Relaxed structures: Zr2TiPd2Ni2As4

In Zr2TiPd2Ni2As4, one As atom in 12 (7-fold site) was replaced by C or Se. All runs used one cell of 33 atoms, in which the atoms and the lattice relaxed.

Zr2TiPd2Ni2As4 (P1), relaxed in r2SCAN (our DFT code):
33
Lattice="6.4562 -3.8355 -0.0095 -0.085 3.8353 7.3753 -6.455 -7.6691 0.0089" pbc="T T T"
As 4.548 -5.752 0.344
As -1.907 -9.586 0.353
As -1.908 -5.751 0.353
Pd 1.992 -5.751 0.946
Pd 1.992 -1.916 0.946
Pd -4.463 -5.751 0.955
Pd 3.894 -3.833 1.946
Pd -2.561 -7.667 1.955
Pd -2.561 -3.832 1.955
As 1.377 -7.669 2.482
As 1.376 -3.834 2.483
As 1.376 0.001 2.483
Zr -0.505 -9.587 2.853
Zr -0.506 -5.753 2.853
Zr -0.506 -1.918 2.853
As -1.958 -7.672 4.382
As -1.958 -3.837 4.382
As -1.958 -0.002 4.383
Ni 0.516 -7.67 4.705
Ni 0.516 -3.835 4.705
Ni 0.516 -0.001 4.705
Ni -1.064 -5.753 5.518
Ni -1.065 -1.918 5.518
Ni 5.391 -1.919 5.509
As 1.383 -5.753 5.781
As 1.382 -1.918 5.781
As 1.382 1.917 5.781
Ti -3.372 -3.833 6.441
Ti 3.084 -3.834 6.432
Ti 3.084 0.001 6.432
Zr -0.085 -7.67 7.364
Zr -0.085 -3.835 7.364
Zr -0.086 0 7.365

Zr2TiPd2Ni2As4 (P1), relaxed in PBEsol (our DFT code):
33
Lattice="6.3824 -3.8065 -0.0089 -0.0835 3.8061 7.3338 -6.3811 -7.6108 0.0083" pbc="T T T"
Zr 0.002 -7.612 0.002
Zr 0.002 -3.806 0.002
Zr 0.001 -0.001 0.002
As 4.495 -5.708 0.344
As -1.887 -9.513 0.352
As -1.887 -5.707 0.352
Pd -4.403 -5.707 0.961
Pd 1.979 -5.707 0.952
Pd 1.978 -1.902 0.953
Pd -2.525 -7.609 1.929
Pd -2.526 -3.803 1.929
Pd 3.856 -3.804 1.921
As 1.388 -7.611 2.48
As 1.388 -3.805 2.48
As 1.387 0.001 2.48
Zr -0.494 -9.515 2.823
Zr -0.495 -5.709 2.823
Zr -0.495 -1.903 2.823
As -1.957 -7.614 4.342
As -1.958 -3.808 4.342
As 4.424 -3.809 4.334
Ni 0.508 -7.612 4.678
Ni 0.508 -3.806 4.678
Ni 0.508 -0.001 4.678
Ni -1.073 -5.71 5.486
Ni -1.074 -1.904 5.486
Ni 5.308 -1.905 5.477
As 1.367 -5.709 5.75
As 1.367 -1.903 5.751
As 1.366 1.902 5.751
Ti -3.333 -3.804 6.412
Ti 3.049 -3.805 6.403
Ti 3.049 0.001 6.403

Zr2TiPd2Ni2As4 (P1), relaxed in SG4 (VASP):
33
Lattice="6.376 -3.8064 -0.0115 -0.0864 3.806 7.3385 -6.3747 -7.6106 0.011" pbc="T T T"
Zr 0.004 -7.612 0.005
Zr 0.003 -3.806 0.005
Zr 0.003 -0.001 0.005
As 4.489 -5.708 0.344
As -1.886 -9.513 0.355
As -1.887 -5.707 0.355
Pd -4.396 -5.707 0.967
Pd 1.98 -5.707 0.955
Pd 1.979 -1.902 0.956
Pd -2.523 -7.609 1.927
Pd -2.523 -3.803 1.927
Pd 3.852 -3.804 1.915
As 1.393 -7.611 2.486
As 1.392 -3.805 2.486
As 1.392 0.001 2.486
Zr -0.493 -9.514 2.825
Zr -0.493 -5.709 2.825
Zr -0.494 -1.903 2.825
As -1.963 -7.613 4.339
As -1.963 -3.808 4.339
As 4.413 -3.809 4.328
Ni 0.505 -7.612 4.68
Ni 0.505 -3.806 4.68
Ni 0.504 -0.001 4.681
Ni -1.082 -5.71 5.49
Ni -1.083 -1.904 5.491
Ni 5.293 -1.905 5.479
As 1.363 -5.709 5.755
As 1.362 -1.903 5.755
As 1.362 1.902 5.755
Ti -3.331 -3.804 6.415
Ti 3.045 -3.804 6.403
Ti 3.044 0.001 6.404

Zr2TiPd2Ni2As4 (P1), relaxed in r2SCAN+rVV10 (our DFT code):
33
Lattice="6.429 -3.8216 -0.0112 -0.0866 3.8213 7.3546 -6.4279 -7.6413 0.0106" pbc="T T T"
As 4.528 -5.731 0.34
As -1.9 -9.551 0.351
As -1.9 -5.73 0.351
Pd 1.985 -5.73 0.945
Pd 1.985 -1.909 0.945
Pd -4.443 -5.73 0.956
Pd -2.55 -7.639 1.948
Pd -2.551 -3.818 1.948
Pd 3.878 -3.819 1.937
As 1.379 -7.641 2.482
As 1.378 -3.82 2.483
As 1.378 0.001 2.483
Zr -0.504 -9.553 2.843
Zr -0.505 -5.732 2.843
Zr -0.505 -1.911 2.843
As -1.96 -7.644 4.367
As -1.96 -3.823 4.367
As -1.961 -0.002 4.367
Ni 0.512 -7.643 4.692
Ni 0.512 -3.822 4.692
Ni 0.512 -0.001 4.692
Ni -1.065 -5.732 5.502
Ni -1.066 -1.912 5.503
Ni 5.363 -1.912 5.492
As 1.379 -5.732 5.759
As 1.378 -1.911 5.76
As 1.378 1.91 5.76
Ti -3.36 -3.819 6.425
Ti 3.068 -3.82 6.414
Ti 3.068 0.001 6.414
Zr -0.084 -7.642 7.347
Zr -0.085 -3.821 7.347
Zr -0.085 0 7.347

Zr2TiPd2Ni2As4 (P1), relaxed in HSE06 (our DFT code):
33
Lattice="6.4244 -3.8274 -0.0132 -0.0876 3.8292 7.3467 -6.4264 -7.6582 0.0122" pbc="T T T"
As 4.526 -5.743 0.348
As -1.9 -9.573 0.361
As -1.899 -5.744 0.361
Pd 1.984 -5.743 0.943
Pd 1.985 -1.914 0.943
Pd -4.441 -5.744 0.956
Pd -2.552 -7.658 1.946
Pd -2.551 -3.83 1.946
Pd 3.874 -3.829 1.933
As 1.354 -7.657 2.449
As 1.355 -3.828 2.449
As 1.355 0 2.45
Zr -0.509 -9.571 2.855
Zr -0.508 -5.742 2.856
Zr -0.508 -1.914 2.856
As -1.951 -7.654 4.364
As -1.95 -3.826 4.364
As -1.95 0.003 4.365
Ni 0.534 -7.657 4.679
Ni 0.535 -3.829 4.68
Ni 0.535 0 4.68
Ni -1.088 -5.741 5.507
Ni -1.087 -1.912 5.508
Ni 5.338 -1.911 5.495
As 1.377 -5.743 5.774
As 1.378 -1.914 5.774
As 1.378 1.914 5.774
Ti -3.353 -3.829 6.414
Ti 3.072 -3.828 6.401
Ti 3.072 0.001 6.402
Zr -0.096 -7.657 7.321
Zr -0.095 -3.828 7.322
Zr -0.095 0 7.322

Se substituting for As (7-fold site) in Zr2TiPd2Ni2As4 (P1), 1 in 12, relaxed in r2SCAN (our DFT code):
33
Lattice="6.4611 -3.8471 -0.0187 -0.0958 3.8466 7.3795 -6.4576 -7.6884 0.0165" pbc="T T T"
As 4.552 -5.765 0.345
As -1.897 -9.616 0.351
As -1.902 -5.764 0.35
Pd -4.462 -5.752 0.924
Pd 1.996 -5.763 0.946
Pd 2.002 -1.938 0.906
Pd -2.511 -7.689 1.929
Pd 3.913 -3.839 1.946
Pd -2.566 -3.851 1.96
As 1.375 -7.697 2.477
As 1.378 -3.835 2.48
Se 1.331 -0.002 2.523
Zr -0.526 -9.59 2.861
Zr -0.496 -5.763 2.855
Zr -0.531 -1.951 2.862
As -1.961 -7.681 4.387
As -1.957 -3.856 4.39
As -1.967 0.001 4.397
Ni 0.514 -7.696 4.704
Ni 0.523 -3.842 4.704
Ni 0.48 -0.003 4.758
Ni -1.065 -5.768 5.525
Ni -1.077 -1.931 5.518
Ni 5.38 -1.915 5.511
As 1.377 -5.773 5.767
As 1.376 -1.926 5.8
As 1.377 1.929 5.776
Ti -3.381 -3.837 6.44
Ti 3.076 -3.845 6.441
Ti 3.079 0.005 6.434
Zr -0.102 -7.689 7.348
Zr -0.099 -3.841 7.36
Zr -0.11 0.002 7.368

Se substituting for As (7-fold site) in Zr2TiPd2Ni2As4 (P1), 1 in 12, relaxed in PBEsol (our DFT code):
33
Lattice="6.3822 -3.8218 -0.0175 -0.0935 3.8211 7.331 -6.3783 -7.637 0.0151" pbc="T T T"
Zr -0.011 -3.82 -0.001
As 4.494 -5.728 0.345
As -1.877 -9.55 0.353
As -1.882 -5.726 0.352
Pd -4.403 -5.716 0.933
Pd 1.982 -5.726 0.949
Pd 1.98 -1.922 0.917
Pd -2.486 -7.636 1.904
Pd -2.527 -3.825 1.929
Pd 3.871 -3.813 1.914
As 1.385 -7.643 2.472
As 1.388 -3.813 2.474
Se 1.35 -0.002 2.51
Zr -0.505 -9.53 2.83
Zr -0.485 -5.725 2.826
Zr -0.509 -1.933 2.83
As -1.953 -7.631 4.342
As -1.954 -3.828 4.344
As 4.419 -3.821 4.332
Ni 0.509 -7.643 4.676
Ni 0.516 -3.817 4.675
Ni 0.479 -0.004 4.716
Ni -1.074 -5.727 5.489
Ni -1.085 -1.917 5.481
Ni 5.292 -1.905 5.474
As 1.36 -5.734 5.732
As 1.358 1.915 5.739
As 1.359 -1.913 5.761
Ti -3.339 -3.812 6.405
Ti 3.038 -3.821 6.404
Ti 3.041 0.006 6.397
Zr -0.096 -3.814 7.326
Zr 6.281 -0.002 7.305

Se substituting for As (7-fold site) in Zr2TiPd2Ni2As4 (P1), 1 in 12, relaxed in SG4 (VASP):
33
Lattice="6.3764 -3.8192 -0.0193 -0.0954 3.8187 7.337 -6.3725 -7.6321 0.0169" pbc="T T T"
Zr -0.001 -7.63 0
Zr -0.008 -3.818 0.004
As 4.488 -5.725 0.344
As -1.877 -9.543 0.354
As -1.882 -5.723 0.353
Pd -4.396 -5.713 0.941
Pd 1.981 -1.92 0.922
Pd 1.984 -5.722 0.953
Pd -2.489 -7.631 1.904
Pd -2.525 -3.823 1.926
Pd 3.866 -3.81 1.911
As 1.392 -7.638 2.479
As 1.394 -3.811 2.481
Se 1.357 -0.002 2.516
Zr -0.503 -9.525 2.829
Zr -0.485 -5.722 2.827
Zr -0.507 -1.93 2.829
As -1.956 -7.626 4.339
As -1.958 -3.826 4.34
As 4.409 -3.819 4.326
Ni 0.507 -7.637 4.679
Ni 0.513 -3.814 4.678
Ni 0.477 -0.004 4.717
Ni -1.083 -5.723 5.494
Ni -1.094 -1.915 5.486
Ni 5.278 -1.904 5.478
As 1.355 -5.73 5.739
As 1.353 1.914 5.746
As 1.355 -1.911 5.767
Ti -3.336 -3.81 6.408
Ti 3.035 -3.819 6.406
Ti 3.039 0.007 6.399
Zr 6.275 -0.001 7.315

Se substituting for As (7-fold site) in Zr2TiPd2Ni2As4 (P1), 1 in 12, relaxed in r2SCAN+rVV10 (our DFT code):
33
Lattice="6.4316 -3.8335 -0.0201 -0.0971 3.8329 7.3576 -6.4279 -7.6608 0.0179" pbc="T T T"
As -1.888 -9.581 0.35
As -1.894 -5.744 0.349
As 4.531 -5.745 0.342
Pd -4.441 -5.732 0.927
Pd 1.989 -5.743 0.945
Pd 1.993 -1.93 0.907
Pd -2.504 -7.661 1.922
Pd 3.895 -3.825 1.936
Pd -2.555 -3.837 1.952
As 1.377 -7.669 2.476
As 1.38 -3.822 2.479
Se 1.336 -0.002 2.521
Zr -0.496 -5.742 2.846
Zr -0.523 -9.557 2.851
Zr -0.527 -1.943 2.852
As -1.962 -7.654 4.37
As -1.959 -3.841 4.373
As -1.969 0.001 4.38
Ni 0.51 -7.668 4.691
Ni 0.519 -3.828 4.69
Ni 0.478 -0.004 4.741
Ni -1.067 -5.747 5.508
Ni -1.077 -1.924 5.502
Ni 5.35 -1.909 5.493
As 1.372 -5.752 5.745
As 1.372 -1.919 5.777
As 1.372 1.922 5.754
Ti -3.367 -3.823 6.422
Ti 3.059 -3.832 6.422
Ti 3.063 0.005 6.415
Zr -0.1 -7.662 7.33
Zr -0.098 -3.827 7.342
Zr -0.108 0.002 7.348

Se substituting for As (7-fold site) in Zr2TiPd2Ni2As4 (P1), 1 in 12, relaxed in HSE06 (our DFT code):
33
Lattice="6.4305 -3.8401 -0.0198 -0.0962 3.8404 7.3451 -6.4299 -7.6793 0.0188" pbc="T T T"
As -1.886 -9.603 0.367
As -1.89 -5.758 0.36
As 4.534 -5.758 0.356
Pd 1.992 -5.757 0.947
Pd -4.432 -5.75 0.934
Pd 2.001 -1.933 0.916
Pd -2.511 -7.68 1.925
Pd -2.556 -3.845 1.946
Pd 3.892 -3.834 1.932
As 1.349 -7.685 2.441
As 1.351 -3.835 2.443
Se 1.305 -0.002 2.476
Zr -0.527 -9.573 2.865
Zr -0.499 -5.755 2.857
Zr -0.528 -1.949 2.864
As -1.957 -7.669 4.371
As -1.952 -3.849 4.369
As -1.963 0.002 4.373
Ni 0.529 -7.682 4.674
Ni 0.546 -3.834 4.673
Ni 0.506 -0.002 4.716
Ni -1.085 -5.756 5.513
Ni -1.093 -1.924 5.501
Ni 5.327 -1.915 5.494
As 1.375 -5.764 5.76
As 1.377 -1.922 5.785
As 1.374 1.928 5.768
Ti -3.362 -3.838 6.406
Ti 3.066 -3.842 6.408
Ti 3.072 0 6.408
Zr -0.113 -7.681 7.295
Zr -0.106 -3.838 7.31
Zr -0.112 0 7.312
